Relaxed structures from a DFT study of interstitial Cu in GeO2 (P3121)

They can include metastable forms and reference structures, such as a clean host or a free molecule. Learned potentials proposed many of the starting structures, and made any amorphous part.

A periodic cell (CuGe54O108, charge +2, atomic moments summing to 1 μB), relaxed in r2SCAN:
163
Lattice="7.4813 -4.3193 -11.3487 0 8.6387 -11.3487 7.4813 4.3193 11.3487" pbc="T T T"
O 8.053 2.634 -17.467
Ge 6.375 2.402 -16.989
O 5.734 3.969 -16.51
O 6.191 1.343 -15.586
O 8.66 5.601 -15.612
O 3.651 5.653 -15.597
Ge 7.203 -0.017 -15.123
Ge 4.699 4.324 -15.12
Ge 9.74 4.305 -15.109
O 11.108 7.25 -14.674
O 8.773 2.917 -14.598
O 6.144 7.305 -14.642
O 8.183 0.328 -13.678
O 5.708 4.68 -13.711
O 10.706 4.657 -13.672
Ge 8.763 1.903 -13.178
Ge 6.32 6.26 -13.229
Ge 11.329 6.253 -13.229
O 5.486 1.699 -12.767
O 3.024 6.027 -12.746
O 8 6.038 -12.746
O 10.271 1.48 -12.238
O 7.932 2.612 -11.794
O 5.504 6.975 -11.835
O 10.505 6.982 -11.848
Ge 6.229 2.448 -11.365
Ge 8.821 6.787 -11.378
Ge 11.431 2.528 -11.313
Ge 3.829 6.743 -11.35
Ge 13.827 6.716 -11.348
O 8.134 -0.454 -10.907
O 5.656 4.014 -10.851
O 3.179 8.312 -10.865
O 13.207 8.292 -10.865
O 8.188 8.351 -10.886
O 10.756 4.053 -10.835
Cu 9.651 0.576 -10.397
O 6.071 1.347 -9.971
O 8.65 5.743 -9.956
O 8.602 -3.003 -9.936
O 11.3 1.374 -9.893
O 3.628 5.718 -9.921
O 13.634 5.658 -9.944
Ge 7.057 0.002 -9.492
Ge 7.2 8.689 -9.457
Ge 12.194 8.654 -9.467
Ge 4.666 4.388 -9.428
Ge 9.722 4.465 -9.442
Ge 2.191 8.629 -9.438
O 3.655 3.027 -8.958
O 8.729 3.071 -9.013
O 11.165 7.322 -8.961
O 6.162 7.354 -8.973
O 6.112 -1.288 -8.858
O 1.159 7.31 -8.926
O 8.544 0.481 -8.566
O 5.726 4.724 -8.061
O 8.223 9.029 -8.061
O 13.22 8.997 -8.064
O 3.211 9.063 -8.069
O 10.74 4.733 -8.039
Ge 3.875 1.949 -7.578
Ge 8.927 2 -7.627
Ge 6.374 6.29 -7.578
Ge 6.345 -2.422 -7.495
Ge 1.374 6.251 -7.526
Ge 11.382 6.298 -7.539
O 8.046 -2.588 -7.094
O 5.569 1.69 -7.134
O 10.58 1.712 -7.126
O 3.054 6.017 -7.056
O 8.048 6.03 -7.096
O 13.049 6.032 -7.052
O 10.518 -1.664 -6.167
O 8.041 2.496 -6.209
O 5.556 6.965 -6.166
O 5.537 -1.716 -6.106
O 3.122 2.639 -6.132
O 13.048 2.656 -6.141
O 10.543 6.972 -6.144
Ge 8.86 -1.963 -5.651
Ge 6.355 2.351 -5.697
Ge 11.369 2.389 -5.682
Ge 3.892 6.712 -5.664
Ge 8.861 6.727 -5.687
Ge 3.847 -1.928 -5.645
Ge 1.446 2.423 -5.635
O 3.234 -0.351 -5.163
O 8.186 -0.397 -5.214
O 5.773 3.935 -5.195
O 10.695 3.944 -5.22
O 3.257 8.279 -5.168
O 8.233 8.299 -5.211
O 0.784 3.98 -5.145
O 6.156 1.314 -4.29
O 11.117 1.307 -4.312
O 1.2 1.358 -4.254
O 8.651 5.653 -4.297
O 6.16 9.976 -4.295
O 3.724 5.666 -4.245
Ge 2.212 0.003 -3.767
Ge 7.196 -0.02 -3.795
Ge 12.134 -0.045 -3.821
Ge 4.743 4.3 -3.808
Ge 9.686 4.314 -3.817
Ge 7.219 8.657 -3.814
O 6.19 7.3 -3.353
O 3.655 3.014 -3.291
O 8.645 2.976 -3.341
O 13.613 2.981 -3.316
O 11.128 7.309 -3.315
O 8.643 11.635 -3.291
O 13.107 0.331 -2.395
O 8.217 0.359 -2.403
O 5.691 4.692 -2.364
O 10.687 4.669 -2.405
O 8.201 9.003 -2.388
O 3.199 0.386 -2.345
Ge 6.399 6.247 -1.963
Ge 8.855 1.931 -1.933
Ge 13.739 1.897 -1.932
Ge 3.834 1.958 -1.89
Ge 11.291 6.245 -1.92
Ge 8.832 10.57 -1.893
O 0.459 1.594 -1.474
O 5.501 1.748 -1.389
O 10.525 1.706 -1.422
O 8.035 6.003 -1.394
O 5.518 10.334 -1.394
O 5.538 7.019 -0.601
O 8.046 2.648 -0.532
O 13.011 2.613 -0.486
O 2.932 2.655 -0.506
O 10.513 6.946 -0.498
O 8.018 11.268 -0.487
Ge 1.279 2.218 -0.077
Ge 6.388 2.413 -0.02
Ge 11.32 2.398 -0.005
Ge 8.845 6.721 0.008
O 5.778 4.004 0.479
O 10.72 3.976 0.486
O 8.204 8.289 0.481
O 6.167 1.398 1.406
O 11.157 1.355 1.409
O 8.653 5.662 1.407
Ge 9.707 4.338 1.89
Ge 7.22 8.67 1.895
Ge 4.921 4.318 1.971
O 8.669 3.005 2.377
O 3.714 3.106 2.398
O 6.19 7.312 2.378
O 10.728 4.702 3.285
O 8.216 9.01 3.313
O 5.869 4.714 3.369
Ge 3.862 1.973 3.781
Ge 8.865 1.952 3.783
Ge 6.444 6.325 3.824
O 5.541 1.737 4.237
O 10.537 1.713 4.278
O 8.116 6.087 4.287
O 8.038 2.647 5.182
Ge 6.365 2.4 5.659
O 5.698 3.953 6.146

A periodic cell (CuGe24O48, charge +1), relaxed in r2SCAN:
73
Lattice="-4.9875 -8.6387 0 -9.9751 0 0 0 0 -11.3487" pbc="T T T"
Ge -8.627 -6.254 -11.306
Ge -6.144 -1.878 -11.288
O -9.295 -4.688 -10.872
O -4.289 -4.634 -10.891
O -1.814 -0.366 -10.885
O -6.783 -0.306 -10.842
O -13.826 -7.256 -9.98
O -11.342 -2.981 -9.963
O -8.834 -7.313 -9.912
O -6.356 -2.973 -9.927
Ge -10.296 -4.307 -9.465
Ge -5.295 -4.304 -9.47
Ge -2.807 -0.022 -9.465
Ge -12.795 -8.579 -9.444
O -11.337 -5.633 -8.963
O -6.34 -5.647 -9.015
O -8.857 -1.275 -8.981
O -3.857 -1.336 -8.947
O -6.757 -8.304 -8.078
O -9.273 -3.93 -8.077
O -11.792 -8.237 -8.032
O -4.303 -3.965 -8.045
Ge -6.118 -6.729 -7.644
Ge -8.644 -2.36 -7.604
Ge -3.657 -2.401 -7.554
Ge -11.149 -6.672 -7.548
O -4.433 -6.915 -7.167
O -9.467 -6.925 -7.087
O -1.989 -2.664 -7.054
O -6.96 -2.575 -7.136
O -6.886 -6.083 -6.188
O -9.444 -1.703 -6.166
O -11.98 -5.979 -6.139
O -4.468 -1.737 -6.127
Ge -8.567 -6.28 -5.722
Ge -3.695 -6.262 -5.716
Ge -1.138 -1.958 -5.679
Ge -6.172 -1.882 -5.723
O -9.074 -4.658 -5.241
O -1.793 -0.412 -5.169
O -6.772 -0.313 -5.204
O -4.286 -4.7 -5.072
O -13.883 -7.337 -4.326
O -8.8 -7.287 -4.29
O -11.224 -3.09 -4.294
O -6.47 -2.947 -4.326
Ge -12.795 -8.623 -3.812
Ge -7.782 -8.627 -3.781
Ge -10.006 -4.294 -3.812
Ge -5.485 -4.282 -3.799
Cu -2.757 -4.646 -3.5
O -11.094 -5.639 -3.311
O -8.827 -1.32 -3.291
O -3.883 -1.276 -3.275
O -6.458 -5.617 -3.248
O -4.311 -3.868 -2.488
O -6.759 -8.278 -2.383
O -11.79 -8.23 -2.41
O -9.109 -3.942 -2.355
Ge -11.077 -6.725 -1.871
Ge -6.168 -6.707 -1.868
Ge -8.581 -2.33 -1.864
Ge -3.695 -2.301 -1.856
O -4.465 -6.859 -1.457
O -9.424 -6.986 -1.366
O -2.016 -2.615 -1.424
O -6.899 -2.535 -1.399
O -11.958 -5.938 -0.561
O -6.955 -6.02 -0.451
O -9.464 -1.691 -0.484
O -4.462 -1.656 -0.419
Ge -3.648 -6.201 -0.03
Ge -1.171 -1.932 -0.018

A periodic cell (CuGe24O48, charge +1), relaxed in r2SCAN:
73
Lattice="-4.9875 -8.6387 0 -9.9751 0 0 0 0 -11.3487" pbc="T T T"
Ge -1.117 -1.902 -11.317
O -4.233 -4.689 -10.855
O -9.206 -4.545 -10.821
O -6.706 -0.491 -10.839
O -1.673 -0.309 -10.806
O -8.746 -7.293 -10.062
O -13.726 -7.319 -9.949
O -6.398 -3.143 -9.925
O -11.32 -2.957 -9.919
Ge -7.681 -8.597 -9.4
Ge -5.236 -4.378 -9.434
Ge -10.263 -4.267 -9.412
Ge -7.726 -0.022 -9.444
O -11.244 -5.664 -8.996
O -6.231 -5.744 -8.956
O -8.779 -1.34 -8.955
O -3.79 -1.271 -8.962
O -11.659 -8.283 -8.082
O -4.234 -3.929 -8.06
O -6.743 -8.27 -7.959
O -9.252 -3.939 -8.01
Ge -11.053 -6.708 -7.578
Ge -3.607 -2.359 -7.568
Ge -6.053 -6.717 -7.492
Ge -8.598 -2.377 -7.53
O -9.367 -6.922 -7.111
O -6.918 -2.614 -7.068
O -1.929 -2.588 -7.089
O -4.378 -6.981 -7.043
O -11.862 -6.017 -6.168
O -4.418 -1.686 -6.152
O -6.896 -5.985 -6.128
O -9.421 -1.669 -6.139
Ge -13.527 -6.263 -5.653
Ge -8.58 -6.241 -5.679
Ge -6.093 -1.923 -5.668
Ge -1.127 -1.902 -5.673
O -9.222 -4.669 -5.203
O -4.212 -4.689 -5.219
O -6.732 -0.36 -5.175
O -1.744 -0.34 -5.143
O -8.801 -7.286 -4.267
O -11.319 -2.98 -4.285
O -6.271 -2.989 -4.269
O -13.734 -7.289 -4.231
Ge -7.764 -8.616 -3.76
Ge -10.284 -4.329 -3.842
Ge -5.241 -4.344 -3.831
Ge -7.728 -0.008 -3.762
O -11.315 -5.672 -3.356
O -6.272 -5.679 -3.334
O -8.801 -1.328 -3.304
O -3.839 -1.29 -3.244
O -11.688 -8.278 -2.362
O -9.343 -3.984 -2.382
O -4.219 -4.005 -2.418
O -6.804 -8.241 -2.319
Ge -11.112 -6.671 -1.926
Ge -6.08 -6.692 -1.906
Ge -8.69 -2.419 -1.929
Ge -3.619 -2.438 -1.928
O -4.425 -6.97 -1.387
O -7.027 -2.759 -1.445
O -1.968 -2.582 -1.362
O -9.443 -6.898 -1.318
O -11.906 -6.003 -0.501
O -6.875 -5.883 -0.532
O -4.577 -1.856 -0.52
O -9.427 -1.698 -0.495
Ge -13.574 -6.254 0.001
Ge -8.531 -6.053 -0.016
Ge -6.275 -2.139 0.001
Cu -4.483 0 -0.049

A periodic cell (CuGe54O108, charge +2, atomic moments summing to 1 μB), relaxed in r2SCAN:
163
Lattice="7.4813 -4.3193 -11.3487 0 8.6387 -11.3487 7.4813 4.3193 11.3487" pbc="T T T"
O 8.089 2.581 -17.496
Ge 6.425 2.312 -17.02
O 5.85 3.911 -16.489
O 6.164 1.305 -15.595
O 8.66 5.647 -15.628
Ge 4.729 4.311 -15.236
Ge 9.706 4.312 -15.154
Ge 7.209 -0.039 -15.107
O 8.636 3.001 -14.655
O 6.132 7.32 -14.684
O 11.143 7.29 -14.647
O 8.205 0.368 -13.707
O 10.696 4.669 -13.734
O 5.498 4.841 -13.653
Ge 8.836 1.947 -13.255
Ge 11.334 6.234 -13.247
Ge 6.341 6.392 -13.219
O 5.491 1.51 -12.713
O 7.963 5.999 -12.717
O 2.992 5.958 -12.607
Cu 4.053 4.185 -12.498
O 7.936 2.682 -11.9
O 10.506 6.93 -11.847
O 5.48 7.031 -11.819
Ge 6.329 2.287 -11.353
Ge 8.807 -1.888 -11.347
Ge 11.338 2.405 -11.342
Ge 8.844 6.703 -11.336
Ge 13.796 6.714 -11.331
Ge 3.825 6.848 -11.264
O 5.409 3.824 -11.018
O 8.151 -0.321 -10.867
O 10.709 3.976 -10.86
O 8.199 8.275 -10.881
O 13.17 8.28 -10.842
O 3.137 8.377 -10.839
O 8.592 -2.913 -9.916
O 11.151 1.348 -9.942
O 6.166 1.376 -9.874
O 8.638 5.637 -9.946
O 3.679 5.681 -9.942
O 13.641 5.652 -9.929
Ge 7.199 8.66 -9.474
Ge 7.195 0 -9.418
Ge 4.686 4.339 -9.411
Ge 9.71 4.328 -9.447
Ge 12.166 8.648 -9.434
Ge 2.143 8.725 -9.399
O 8.68 2.978 -8.982
O 1.174 7.327 -8.957
O 6.162 7.318 -8.99
O 6.131 -1.315 -8.948
O 3.638 3.029 -8.925
O 11.138 7.313 -8.925
O 5.877 4.67 -8.177
O 8.204 9.003 -8.064
O 8.215 0.361 -8.032
O 10.715 4.689 -8.04
O 3.21 9.031 -8.036
O 13.188 9.007 -8.04
Ge 6.353 -2.388 -7.56
Ge 8.864 1.931 -7.57
Ge 1.413 6.246 -7.579
Ge 6.405 6.265 -7.596
Ge 3.845 1.922 -7.549
Ge 11.362 6.245 -7.537
O 8.026 -2.631 -7.078
O 5.531 1.703 -7.099
O 10.534 1.656 -7.095
O 3.095 6.007 -7.114
O 8.078 6.033 -7.1
O 13.044 6.001 -7.069
O 10.529 -1.679 -6.153
O 8.031 2.643 -6.178
O 13.033 2.617 -6.176
O 5.566 6.904 -6.183
O 5.527 -1.721 -6.144
O 3.037 2.601 -6.137
O 10.577 6.909 -6.086
Ge 3.836 -1.924 -5.711
Ge 8.856 -1.932 -5.68
Ge 11.364 2.342 -5.7
Ge 1.358 2.369 -5.662
Ge 6.354 2.396 -5.698
Ge 3.887 6.699 -5.687
Ge 8.869 6.706 -5.675
O 3.225 -0.374 -5.167
O 8.206 -0.363 -5.21
O 0.726 3.937 -5.172
O 10.682 3.906 -5.246
O 5.7 3.957 -5.215
O 3.243 8.263 -5.202
O 8.254 8.272 -5.17
O 1.158 1.313 -4.257
O 6.141 1.34 -4.297
O 11.156 1.323 -4.274
O 3.666 5.649 -4.285
O 8.673 5.64 -4.273
O 11.118 9.904 -4.343
O 6.194 9.974 -4.258
Ge 9.606 4.203 -3.894
Ge 2.216 0.001 -3.766
Ge 7.193 0.019 -3.826
Ge 12.187 -0.018 -3.78
Ge 4.689 4.299 -3.805
Ge 7.217 8.628 -3.785
O 8.579 2.901 -3.336
O 3.641 2.978 -3.301
O 13.626 2.971 -3.278
O 6.17 7.296 -3.317
O 8.697 11.592 -3.278
O 11.2 7.426 -3.024
O 10.652 4.516 -2.47
O 8.164 0.322 -2.381
O 13.19 0.336 -2.368
O 3.216 0.356 -2.353
O 5.703 4.664 -2.401
O 8.243 8.97 -2.371
Ge 3.826 1.945 -1.88
Ge 8.808 1.889 -1.894
Ge 13.81 1.906 -1.879
Ge 11.324 5.994 -1.92
Ge 6.318 6.234 -1.915
Ge 8.789 10.56 -1.863
O 0.523 1.697 -1.387
O 5.499 1.694 -1.397
O 10.483 1.666 -1.411
O 3.011 6.035 -1.384
O 8.003 6.001 -1.416
O 5.525 10.324 -1.391
O 10.477 6.917 -0.585
O 8.002 2.627 -0.51
O 12.977 2.612 -0.491
O 3.001 2.652 -0.485
O 5.528 6.947 -0.507
O 8.001 11.265 -0.464
Ge 6.329 2.403 -0.009
Ge 11.306 2.361 -0.01
Ge 8.763 6.7 0.001
O 10.69 3.957 0.449
O 5.708 3.974 0.475
O 8.249 8.3 0.491
O 6.147 1.342 1.393
O 11.116 1.331 1.41
O 8.675 5.656 1.403
Ge 4.707 4.329 1.888
Ge 9.701 4.303 1.877
Ge 7.215 8.652 1.9
O 3.67 2.995 2.38
O 8.643 2.988 2.36
O 6.201 7.295 2.364
O 5.734 4.676 3.284
O 10.72 4.679 3.268
O 8.251 9.004 3.283
Ge 8.829 1.935 3.768
Ge 3.872 1.955 3.793
Ge 6.374 6.238 3.772
O 10.51 1.7 4.237
O 5.54 1.687 4.281
O 8.046 6.002 4.268
O 8.035 2.624 5.185
Ge 6.361 2.388 5.678
O 5.724 3.952 6.168

A periodic cell (CuGe54O108, charge +2, atomic moments summing to 1 μB), relaxed in r2SCAN:
163
Lattice="7.4813 -4.3193 -11.3487 0 8.6387 -11.3487 7.4813 4.3193 11.3487" pbc="T T T"
O 8.055 2.665 -17.536
Ge 6.385 2.411 -17.062
O 5.742 3.999 -16.584
O 6.172 1.42 -15.616
O 8.676 5.681 -15.592
O 3.95 5.82 -15.503
Ge 7.205 0.074 -15.131
Ge 4.848 4.282 -15.113
Ge 9.749 4.356 -15.121
O 8.69 3.037 -14.638
O 11.188 7.341 -14.632
O 6.157 7.392 -14.513
Cu 4.166 7.31 -14.234
O 8.239 0.406 -13.742
O 5.853 4.696 -13.719
O 10.767 4.718 -13.724
Ge 8.889 1.965 -13.248
Ge 6.523 6.216 -13.16
Ge 11.415 6.28 -13.243
O 3.068 6.347 -12.886
O 5.552 1.729 -12.767
O 8.182 6.061 -12.719
O 5.535 6.961 -11.888
O 8.06 2.66 -11.849
O 10.641 6.987 -11.81
Ge 8.853 -1.907 -11.363
Ge 6.393 2.399 -11.364
Ge 3.894 6.733 -11.284
Ge 13.851 6.733 -11.309
Ge 8.987 6.755 -11.28
O 8.243 -0.335 -10.876
O 5.747 3.972 -10.884
O 10.734 3.971 -10.861
O 8.25 8.291 -10.852
O 3.28 8.298 -10.822
O 13.242 8.311 -10.84
O 8.669 -2.967 -9.964
O 11.163 1.346 -9.953
O 6.191 1.359 -9.954
O 3.607 5.544 -10.049
O 8.715 5.672 -9.924
O 13.659 5.675 -9.92
Ge 7.238 0.03 -9.467
Ge 4.725 4.28 -9.48
Ge 7.205 8.63 -9.465
Ge 9.736 4.313 -9.446
Ge 2.229 8.682 -9.435
Ge 12.212 8.662 -9.445
O 6.197 -1.309 -8.993
O 3.68 2.957 -8.989
O 8.67 3 -8.961
O 1.202 7.33 -8.988
O 6.159 7.286 -9.012
O 11.162 7.335 -8.961
O 8.232 0.374 -8.05
O 5.702 4.691 -8.076
O 10.742 4.687 -8.046
O 3.24 9.034 -8.037
O 8.185 8.992 -8.04
O 13.217 9.033 -8.037
Ge 6.396 -2.358 -7.594
Ge 3.863 1.927 -7.565
Ge 8.865 1.942 -7.56
Ge 1.388 6.27 -7.585
Ge 6.355 6.253 -7.583
Ge 11.356 6.263 -7.567
O 8.046 -2.607 -7.057
O 5.531 1.688 -7.068
O 10.536 1.707 -7.069
O 3.065 6.047 -7.103
O 8.029 6.024 -7.094
O 13.039 6.039 -7.1
O 10.46 10.23 -6.989
O 10.539 -1.661 -6.151
O 5.527 -1.632 -6.215
O 13.026 2.646 -6.165
O 3.043 2.652 -6.173
O 10.538 6.949 -6.159
O 5.551 6.965 -6.182
O 8.034 2.616 -6.15
Ge 3.871 -1.903 -5.753
Ge 1.342 2.532 -5.758
Ge 8.873 -1.918 -5.659
Ge 6.355 2.408 -5.684
Ge 11.351 2.416 -5.672
Ge 3.873 6.748 -5.695
Ge 8.855 6.714 -5.692
O 8.195 -0.364 -5.173
O 5.728 3.976 -5.205
O 10.716 3.984 -5.19
O 0.719 4.077 -5.218
O 3.252 8.318 -5.194
O 8.254 8.298 -5.195
O 3.273 -0.385 -5.064
O 6.139 1.337 -4.273
O 11.157 1.367 -4.262
O 1.124 1.483 -4.323
O 3.68 5.69 -4.291
O 8.665 5.68 -4.273
O 6.194 9.996 -4.254
Ge 12.21 0.047 -3.776
Ge 2.075 0.132 -3.848
Ge 7.249 0.078 -3.77
Ge 9.704 4.345 -3.791
Ge 4.73 4.369 -3.804
Ge 7.23 8.65 -3.802
O 3.688 3.021 -3.315
O 8.672 3.008 -3.284
O 13.657 3.051 -3.303
O 6.203 7.329 -3.283
O 11.182 7.393 -3.256
O 3.285 0.408 -2.496
O 8.24 0.397 -2.36
O 13.239 0.414 -2.387
O 5.739 4.697 -2.395
O 10.719 4.721 -2.392
O 8.301 9.06 -2.432
Ge 3.912 2.013 -1.9
Ge 8.89 1.971 -1.873
Ge 13.851 1.99 -1.905
Ge 6.381 6.259 -1.885
Ge 11.351 6.272 -1.877
Ge 8.764 10.655 -1.905
O 0.574 1.722 -1.434
O 5.557 1.672 -1.402
O 10.558 1.722 -1.384
O 3.076 6.031 -1.412
O 8.057 6.022 -1.404
O 5.616 10.376 -1.407
O 3.057 2.611 -0.497
O 8.05 2.641 -0.473
O 13.05 2.666 -0.484
O 5.564 6.956 -0.487
O 10.528 6.99 -0.491
O 8.072 11.271 -0.427
Ge 6.38 2.394 0.008
Ge 11.381 2.418 0.018
Ge 3.889 6.724 -0.003
Ge 8.859 6.711 0.01
O 5.717 3.952 0.471
O 10.731 3.978 0.51
O 8.211 8.282 0.475
O 6.167 1.321 1.392
O 11.182 1.366 1.425
O 8.678 5.656 1.416
Ge 4.717 4.332 1.882
Ge 9.709 4.319 1.908
Ge 7.216 8.648 1.888
O 3.677 2.999 2.373
O 8.676 2.976 2.395
O 6.156 7.33 2.367
O 5.733 4.69 3.283
O 10.696 4.665 3.343
O 8.245 9.016 3.28
Ge 8.803 1.921 3.797
Ge 3.876 1.966 3.789
Ge 6.334 6.27 3.766
O 8.023 6.068 4.239
O 5.55 1.724 4.281
O 8.035 2.652 5.208
Ge 6.349 2.42 5.691
O 5.744 3.996 6.173
O 8.58 3.112 8.064

A periodic cell (CuGe24O48, charge +2, atomic moments summing to 1 μB), relaxed in r2SCAN:
73
Lattice="-4.9875 -8.6387 0 -9.9751 0 0 0 0 -11.3487" pbc="T T T"
Ge -13.461 -6.098 -11.334
Ge -11.149 -2.25 -11.318
Ge -6.105 -1.903 -11.343
O -9.194 -4.706 -10.846
O -4.15 -4.59 -10.802
O -1.659 -0.587 -10.755
O -6.742 -0.337 -10.843
O -13.875 -7.44 -10.165
O -8.662 -7.33 -9.992
O -6.312 -2.983 -9.963
O -11.297 -3.194 -9.875
Ge -10.177 -4.477 -9.392
Ge -5.251 -4.272 -9.424
Ge -7.757 -0.045 -9.435
Ge -2.739 -0.036 -9.384
O -11.22 -5.824 -8.973
O -6.219 -5.69 -9.042
O -8.828 -1.378 -9.027
O -3.778 -1.366 -8.959
O -6.633 -8.281 -8.074
O -11.839 -8.301 -7.99
O -9.184 -4.022 -8.017
O -4.266 -3.942 -8.008
Ge -6.076 -6.679 -7.575
Ge -8.61 -2.412 -7.587
Ge -11.101 -6.779 -7.482
Ge -3.616 -2.385 -7.506
O -4.4 -6.878 -7.083
O -6.914 -2.554 -7.136
O -9.425 -7.043 -7.02
O -1.937 -2.611 -7.05
O -6.938 -5.974 -6.217
O -9.399 -1.699 -6.183
O -4.45 -1.606 -6.163
O -11.9 -5.97 -6.141
Ge -8.583 -6.268 -5.663
Ge -3.611 -6.163 -5.671
Ge -11.065 -1.917 -5.664
Ge -6.146 -1.804 -5.735
O -9.223 -4.696 -5.2
O -4.203 -4.556 -5.24
O -1.693 -0.336 -5.167
O -6.766 -0.234 -5.228
O -6.326 -2.838 -4.306
O -8.697 -7.274 -4.21
O -13.788 -7.176 -4.228
O -11.248 -2.953 -4.246
Ge -5.268 -4.169 -3.897
Ge -7.673 -8.631 -3.756
Ge -12.747 -8.54 -3.807
Ge -10.223 -4.309 -3.803
O -6.305 -5.547 -3.474
O -11.256 -5.637 -3.29
O -3.716 -1.323 -3.259
O -8.818 -1.222 -3.304
O -11.757 -8.242 -2.367
O -6.627 -8.178 -2.359
O -9.215 -3.917 -2.392
O -4.38 -3.938 -2.381
Ge -6.113 -6.513 -2.056
Ge -8.599 -2.334 -1.96
Ge -11.022 -6.711 -1.921
Ge -3.66 -2.411 -1.881
O -9.36 -6.969 -1.414
O -2.021 -2.827 -1.374
O -6.961 -2.566 -1.388
O -4.473 -6.918 -1.31
O -9.58 -1.641 -0.596
O -11.815 -5.975 -0.496
O -6.86 -5.993 -0.538
O -4.428 -1.67 -0.477
Cu -5.209 -8.266 -0.165
Ge -8.54 -6.247 -0.031

A periodic cell (CuGe24O48, charge +3), relaxed in HSE06:
73
Lattice="-4.9875 -8.6387 0 -9.9751 0 0 0 0 -11.3487" pbc="T T T"
Ge -1.09 -1.799 -11.299
O -4.277 -4.707 -10.902
O -9.226 -4.627 -10.839
O -6.875 -0.347 -10.835
O -1.731 -0.298 -10.817
Cu -2.863 -3.678 -10.392
O -6.344 -2.96 -9.956
O -13.814 -7.273 -9.938
O -8.73 -7.18 -9.946
O -11.239 -2.971 -9.882
Ge -5.375 -4.276 -9.482
Ge -12.775 -8.582 -9.398
Ge -7.703 -8.462 -9.428
Ge -10.067 -4.354 -9.359
O -3.67 -1.204 -8.964
O -11.218 -5.557 -8.91
O -8.776 -1.29 -8.917
O -6.243 -5.523 -8.763
O -3.784 -3.775 -8.704
O -11.726 -8.182 -8.084
O -6.651 -8.177 -8.088
O -9.128 -3.88 -8.021
Ge -3.443 -2.268 -7.612
Ge -11.062 -6.675 -7.537
Ge -8.541 -2.315 -7.516
Ge -6.044 -6.692 -7.44
O -9.408 -6.932 -7.076
O -4.373 -6.863 -7.057
O -6.881 -2.58 -7.088
O -1.842 -2.593 -7.085
O -11.879 -6.003 -6.163
O -4.396 -1.935 -6.235
O -6.929 -6.107 -6.08
O -9.378 -1.704 -6.132
Ge -6.052 -2.005 -5.666
Ge -8.595 -6.356 -5.634
Ge -13.504 -6.297 -5.628
Ge -11.019 -1.975 -5.633
O -9.197 -4.81 -5.129
O -4.212 -4.775 -5.143
O -1.739 -0.461 -5.148
O -6.585 -0.445 -5.13
O -8.787 -7.466 -4.297
O -13.672 -7.403 -4.308
O -11.215 -3.052 -4.287
O -6.211 -3.05 -4.286
Ge -10.238 -4.406 -3.807
Ge -5.244 -4.405 -3.799
Ge -7.647 -0.056 -3.797
Ge -2.721 -0.076 -3.766
O -8.694 -1.376 -3.351
O -11.3 -5.674 -3.277
O -6.295 -5.693 -3.299
O -3.612 -1.477 -3.205
O -11.735 -8.272 -2.353
O -9.329 -3.963 -2.374
O -6.796 -8.292 -2.342
O -4.312 -4.018 -2.347
Ge -8.637 -2.433 -1.99
Ge -11.128 -6.71 -1.897
Ge -6.191 -6.724 -1.913
Ge -3.797 -2.466 -1.824
O -4.542 -7 -1.407
O -9.494 -6.89 -1.345
O -7.052 -2.657 -1.334
O -2.322 -2.92 -0.73
O -9.552 -1.671 -0.671
O -12.023 -6.01 -0.53
O -6.96 -6.004 -0.514
O -4.606 -1.73 -0.477
Ge -13.636 -6.414 -0.074
Ge -8.621 -6.184 -0.033
Ge -6.274 -1.877 -0.003

A periodic cell (CuGe24O48, charge +2, net moment 1 μB), relaxed in HSE06:
73
Lattice="-4.9875 -8.6387 0 -9.9751 0 0 0 0 -11.3487" pbc="T T T"
Ge -1.064 -1.825 -11.313
O -4.332 -4.816 -10.867
O -9.169 -4.661 -10.836
O -6.823 -0.375 -10.831
O -1.716 -0.324 -10.807
Cu -2.824 -3.753 -10.391
O -13.828 -7.351 -9.951
O -8.739 -7.241 -9.956
O -6.348 -2.998 -9.978
O -11.124 -2.978 -9.918
Ge -5.375 -4.314 -9.473
Ge -12.754 -8.62 -9.417
Ge -7.702 -8.519 -9.429
Ge -10.033 -4.322 -9.379
O -11.192 -5.536 -8.931
O -8.739 -1.329 -8.916
O -3.695 -1.23 -8.95
O -6.31 -5.553 -8.792
O -3.905 -3.794 -8.586
O -11.742 -8.164 -8.088
O -6.68 -8.194 -8.07
O -9.099 -3.914 -8.005
Ge -11.081 -6.649 -7.561
Ge -3.52 -2.32 -7.603
Ge -6.088 -6.686 -7.461
Ge -8.536 -2.342 -7.509
O -9.437 -6.913 -7.069
O -4.415 -6.849 -7.065
O -6.877 -2.575 -7.061
O -1.898 -2.605 -7.08
O -11.914 -5.987 -6.187
O -4.405 -1.863 -6.2
O -6.955 -6.091 -6.09
O -9.407 -1.716 -6.149
Ge -13.541 -6.27 -5.651
Ge -11.056 -1.97 -5.661
Ge -8.617 -6.328 -5.639
Ge -6.054 -1.978 -5.645
O -4.241 -4.749 -5.15
O -1.745 -0.444 -5.163
O -9.222 -4.787 -5.118
O -6.625 -0.421 -5.137
O -13.693 -7.369 -4.32
O -8.798 -7.435 -4.301
O -11.229 -3.025 -4.288
O -6.229 -3.033 -4.274
Ge -10.25 -4.37 -3.787
Ge -5.24 -4.371 -3.776
Ge -2.747 -0.068 -3.793
Ge -7.673 -0.024 -3.799
O -6.284 -5.673 -3.289
O -11.308 -5.638 -3.252
O -8.709 -1.346 -3.348
O -3.669 -1.441 -3.238
O -6.808 -8.292 -2.376
O -11.744 -8.245 -2.369
O -4.282 -3.982 -2.357
O -9.325 -3.924 -2.372
Ge -8.628 -2.394 -1.976
Ge -11.151 -6.69 -1.877
Ge -6.178 -6.74 -1.929
Ge -3.718 -2.435 -1.834
O -4.535 -7.037 -1.432
O -7.027 -2.637 -1.366
O -9.508 -6.875 -1.35
O -2.249 -2.838 -0.851
O -9.498 -1.634 -0.646
O -6.954 -6.056 -0.521
O -12.059 -6.037 -0.507
O -4.575 -1.736 -0.489
Ge -3.714 -6.433 -0.059
Ge -8.607 -6.226 -0.021
Ge -6.233 -1.912 -0.009
